Relaxed structures: Ba2ZnO2Cl2

One point defect at a time was put into Ba2ZnO2Cl2: O vacancy; Zn vacancy; Ba vacancy. The perfect cell has 28 atoms. Its lattice was held, and the atoms relaxed.

Ba2ZnO2Cl2 (C2/m), relaxed in r2SCAN+rVV10:
{"group": "C2/m", "cell": {"a": 11.586, "b": 4.134, "c": 7.764, "beta": 121.14}, "sites": [["Ba", "4i", 0.192, 0, 0.7457], ["Cl", "4i", 0.0666, 0.5, 0.3457], ["O", "4i", 0.1711, 0, 0.0645], ["Zn", "2a", 0, 0, 0]]}

A neutral O vacancy in Ba2ZnO2Cl2 (C2/m), 28-atom cell, relaxed in r2SCAN:
27
Lattice="0 -8.3274 0 3.9701 -4.1637 -6.7873 7.6525 4.1637 6.6532" pbc="T T T"
Zn 3.97 -8.327 -6.709
Cl 3.407 -10.315 -4.37
Cl 3.407 -6.34 -4.37
Cl 6.358 -4.164 -2.466
Cl 6.379 -8.327 -2.444
Ba 3.206 -8.327 -1.838
Ba 9.129 -6.275 -1.769
Ba 9.129 -2.052 -1.769
Ba 3.227 -4.164 -1.709
O 9.975 -8.327 -0.535
O 9.903 -4.164 -0.501
O 4.016 -6.316 -0.448
O 4.016 -2.011 -0.448
Zn 5.763 -6.317 -0.07
Zn 5.763 -2.011 -0.07
Zn 0.209 0 0.045
O 7.5 -6.258 0.305
O 7.5 -2.069 0.305
O 1.744 -4.164 0.461
Ba 8.443 0 1.544
Ba 8.311 -4.164 1.567
Ba 2.552 -6.215 1.716
Ba 2.552 -2.112 1.716
Cl 5.146 -4.164 2.259
Cl 5.177 0 2.259
Cl 8.269 -2.002 4.197
Cl 8.269 2.002 4.197

A neutral O vacancy in Ba2ZnO2Cl2 (C2/m), 28-atom cell, relaxed in PBEsol:
27
Lattice="0 -8.2375 0 3.9065 -4.1188 -6.6671 7.5969 4.1188 6.5745" pbc="T T T"
Zn 3.907 -8.238 -6.584
Cl 3.353 -10.21 -4.306
Cl 3.353 -6.265 -4.306
Cl 6.306 -8.238 -2.38
Cl 6.287 -4.119 -2.402
Ba 3.166 -8.238 -1.815
Ba 9.033 -6.208 -1.723
Ba 3.194 -4.119 -1.679
Ba 9.033 -2.03 -1.723
O 9.857 -8.238 -0.502
O 9.787 -4.119 -0.466
O 3.958 -6.253 -0.433
O 3.958 -1.984 -0.433
Zn 5.702 -6.257 -0.047
Zn 5.702 -1.981 -0.047
Zn 0.217 0 0.044
O 7.438 -6.191 0.332
O 7.438 -2.046 0.332
O 1.742 -4.119 0.469
Ba 8.225 -4.119 1.583
Ba 8.364 0 1.561
Ba 2.527 -6.153 1.709
Ba 2.527 -2.084 1.709
Cl 5.091 -4.119 2.232
Cl 5.129 0 2.232
Cl 8.216 -1.987 4.18
Cl 8.216 1.987 4.18

A neutral O vacancy in Ba2ZnO2Cl2 (C2/m), 28-atom cell, relaxed in r2SCAN+rVV10:
27
Lattice="0 -8.2671 0 3.9481 -4.1336 -6.6851 7.6375 4.1336 6.569" pbc="T T T"
Zn 3.949 -8.267 -6.623
Cl 3.382 -10.248 -4.322
Cl 3.382 -6.287 -4.322
Cl 6.352 -8.267 -2.382
Cl 6.342 -4.134 -2.391
Ba 3.18 -8.267 -1.816
Ba 9.091 -6.23 -1.754
Ba 9.091 -2.037 -1.754
Ba 3.217 -4.134 -1.697
O 9.951 -8.267 -0.523
O 9.866 -4.134 -0.493
O 3.999 -6.272 -0.441
O 3.999 -1.995 -0.441
Zn 5.746 -6.272 -0.06
Zn 5.746 -1.995 -0.06
Zn 0.216 0 0.049
O 7.482 -6.214 0.317
O 7.482 -2.053 0.317
O 1.741 -4.134 0.461
Ba 8.427 0 1.55
Ba 8.292 -4.134 1.574
Ba 2.544 -6.177 1.708
Ba 2.544 -2.09 1.708
Cl 5.133 -4.134 2.212
Cl 5.172 0 2.226
Cl 8.249 -1.986 4.175
Cl 8.249 1.986 4.175

A neutral O vacancy in Ba2ZnO2Cl2 (C2/m), 28-atom cell, relaxed in HSE06:
27
Lattice="0 -8.3364 0 3.9714 -4.1682 -6.8217 7.6865 4.1682 6.7053" pbc="T T T"
Zn 3.97 -8.336 -6.717
Cl 3.424 -10.318 -4.374
Cl 3.424 -6.355 -4.374
Cl 6.398 -8.336 -2.463
Cl 6.356 -4.168 -2.5
Ba 3.236 -8.336 -1.835
Ba 9.166 -6.279 -1.739
Ba 3.229 -4.168 -1.698
Ba 9.166 -2.057 -1.739
O 9.985 -8.336 -0.517
O 9.935 -4.168 -0.475
O 4.028 -6.319 -0.444
O 4.028 -2.017 -0.444
Zn 5.781 -6.316 -0.066
Zn 5.781 -2.02 -0.066
Zn 0.196 0 0.04
O 7.523 -6.26 0.314
O 7.523 -2.076 0.314
O 1.753 -4.168 0.468
Ba 8.454 0 1.547
Ba 8.332 -4.168 1.574
Ba 2.568 -6.213 1.717
Ba 2.568 -2.124 1.717
Cl 5.166 -4.168 2.3
Cl 5.184 0 2.289
Cl 8.303 -2.006 4.208
Cl 8.303 2.006 4.208

A neutral Zn vacancy in Ba2ZnO2Cl2 (C2/m), 28-atom cell, spin-polarized, relaxed in r2SCAN:
{"group": "C2/m", "cell": {"a": 15.726, "b": 8.327, "c": 11.623, "beta": 120.99}, "sites": [["Ba", "4i", 0.125, 0.5, 0.8043], ["Ba", "4i", 0.1313, 0, 0.8139], ["Ba", "8j", 0.1284, 0.2574, 0.308], ["Cl", "4i", 0.1732, 0, 0.5675], ["Cl", "4i", 0.1743, 0.5, 0.5664], ["Cl", "8j", 0.1758, 0.2543, 0.0696], ["O", "4i", 0.031, 0.5, 0.1704], ["O", "4i", 0.0353, 0, 0.1882], ["O", "8j", 0.0308, 0.246, 0.6704], ["Zn", "2b", 0, 0.5, 0], ["Zn", "4h", 0, 0.2424, 0.5]]}

A neutral Zn vacancy in Ba2ZnO2Cl2 (C2/m), 28-atom cell, spin-polarized, relaxed in PBEsol:
{"group": "C2/m", "cell": {"a": 15.455, "b": 8.238, "c": 11.504, "beta": 120.83}, "sites": [["Ba", "4i", 0.1259, 0.5, 0.8047], ["Ba", "4i", 0.1321, 0, 0.8171], ["Ba", "8j", 0.1297, 0.2557, 0.3081], ["Cl", "4i", 0.1708, 0, 0.5674], ["Cl", "4i", 0.1727, 0.5, 0.5645], ["Cl", "8j", 0.1755, 0.2544, 0.0687], ["O", "4i", 0.0307, 0.5, 0.1715], ["O", "4i", 0.0368, 0, 0.1986], ["O", "8j", 0.0316, 0.2461, 0.672], ["Zn", "2b", 0, 0.5, 0], ["Zn", "4h", 0, 0.2392, 0.5]]}

A neutral Zn vacancy in Ba2ZnO2Cl2 (C2/m), 28-atom cell, spin-polarized, relaxed in r2SCAN+rVV10:
{"group": "C2/m", "cell": {"a": 15.528, "b": 8.267, "c": 11.586, "beta": 121.14}, "sites": [["Ba", "4i", 0.1261, 0.5, 0.8051], ["Ba", "4i", 0.1326, 0, 0.816], ["Ba", "8j", 0.1296, 0.2567, 0.3087], ["Cl", "4i", 0.1717, 0, 0.5666], ["Cl", "4i", 0.1727, 0.5, 0.5653], ["Cl", "8j", 0.1739, 0.2539, 0.0681], ["O", "4i", 0.0317, 0.5, 0.1712], ["O", "4i", 0.035, 0, 0.1844], ["O", "8j", 0.0312, 0.2452, 0.6711], ["Zn", "2b", 0, 0.5, 0], ["Zn", "4h", 0, 0.2413, 0.5]]}

A neutral Zn vacancy in Ba2ZnO2Cl2 (C2/m), 28-atom cell, spin-polarized, relaxed in HSE06:
{"group": "C2/m", "cell": {"a": 15.787, "b": 8.336, "c": 11.659, "beta": 120.78}, "sites": [["Ba", "4i", 0.1241, 0.5, 0.8033], ["Ba", "4i", 0.1297, 0, 0.8111], ["Ba", "8j", 0.1269, 0.2585, 0.3067], ["Cl", "4i", 0.1748, 0, 0.5684], ["Cl", "4i", 0.1756, 0.5, 0.5669], ["Cl", "8j", 0.1778, 0.2549, 0.0713], ["O", "4i", 0.0308, 0.5, 0.1702], ["O", "4i", 0.0357, 0, 0.1893], ["O", "8j", 0.0307, 0.2471, 0.6702], ["Zn", "2b", 0, 0.5, 0], ["Zn", "4h", 0, 0.2443, 0.5]]}

A neutral Ba vacancy in Ba2ZnO2Cl2 (C2/m), 28-atom cell, spin-polarized, relaxed in r2SCAN:
27
Lattice="0 -8.3274 0 3.9701 -4.1637 -6.7873 7.6525 4.1637 6.6532" pbc="T T T"
Cl 3.322 -10.268 -4.551
Cl 3.322 -6.386 -4.551
Cl 6.36 -8.327 -2.389
Cl 6.463 -4.164 -2.267
Ba 3.108 -8.327 -1.893
Ba 9.056 -6.271 -1.827
Ba 9.056 -2.056 -1.827
O 9.902 -4.164 -0.664
O 9.886 -8.327 -0.538
O 4.159 -6.47 -0.307
O 4.159 -1.858 -0.307
Zn 5.905 -6.292 0.005
Zn 5.905 -2.035 0.005
O 7.621 -6.297 0.38
O 7.621 -2.03 0.38
O 1.735 0 0.358
O 1.653 -4.164 0.575
Ba 8.399 -4.164 1.56
Ba 2.454 -6.253 1.72
Ba 2.454 -2.074 1.72
Ba 8.588 0 1.749
Cl 5.196 0 2.138
Cl 5.172 -4.164 2.178
Cl 8.17 -2.217 4.263
Cl 8.17 2.217 4.263
Zn 7.67 -4.164 6.535
Zn 7.645 0 6.602

A neutral Ba vacancy in Ba2ZnO2Cl2 (C2/m), 28-atom cell, spin-polarized, relaxed in PBEsol:
27
Lattice="0 -8.2375 0 3.9065 -4.1188 -6.6671 7.5969 4.1188 6.5745" pbc="T T T"
Cl 3.261 -10.119 -4.555
Cl 3.261 -6.356 -4.555
Cl 6.333 -8.238 -2.395
Cl 6.457 -4.119 -2.406
Ba 3.137 -8.238 -1.887
Ba 8.908 -6.192 -1.796
Ba 8.908 -2.046 -1.796
O 9.714 -4.119 -0.586
O 9.742 -8.238 -0.525
O 4.112 -6.598 -0.244
O 4.112 -1.64 -0.244
Zn 11.397 -4.119 -0.011
Zn 5.823 -6.426 0.117
Zn 5.823 -1.812 0.117
O 1.686 0 0.325
O 7.55 -6.27 0.422
O 7.55 -1.968 0.422
O 1.599 -4.119 0.57
Ba 8.222 -4.119 1.594
Ba 2.491 -6.208 1.658
Ba 2.491 -2.029 1.658
Ba 8.569 0 1.794
Cl 5.111 -4.119 2.172
Cl 5.391 0 2.331
Cl 8.089 -2.234 4.254
Cl 8.089 2.234 4.254
Zn 7.608 -4.119 6.298

A neutral Ba vacancy in Ba2ZnO2Cl2 (C2/m), 28-atom cell, spin-polarized, relaxed in r2SCAN+rVV10:
27
Lattice="0 -8.2671 0 3.9481 -4.1336 -6.6851 7.6375 4.1336 6.569" pbc="T T T"
Cl 3.321 -10.233 -4.479
Cl 3.321 -6.301 -4.479
Cl 6.35 -8.267 -2.345
Cl 6.31 -4.134 -2.045
Ba 3.114 -8.267 -1.853
Ba 9.035 -6.229 -1.804
Ba 9.035 -2.038 -1.804
O 9.892 -4.134 -0.655
O 9.848 -8.267 -0.512
O 4.136 -6.353 -0.335
O 4.136 -1.914 -0.335
Zn 5.886 -6.076 -0.076
Zn 5.886 -2.191 -0.076
O 7.586 -6.223 0.38
O 7.586 -2.045 0.38
O 1.74 0 0.375
O 1.691 -4.134 0.527
Ba 8.427 -4.134 1.573
Ba 2.46 -6.199 1.708
Ba 2.46 -2.068 1.708
Ba 8.491 0 1.733
Cl 5.19 -4.134 2.121
Cl 5.094 0 2.193
Cl 8.167 -2.177 4.248
Cl 8.167 2.177 4.248
Zn 7.677 0 6.443
Zn 7.648 -4.134 6.502
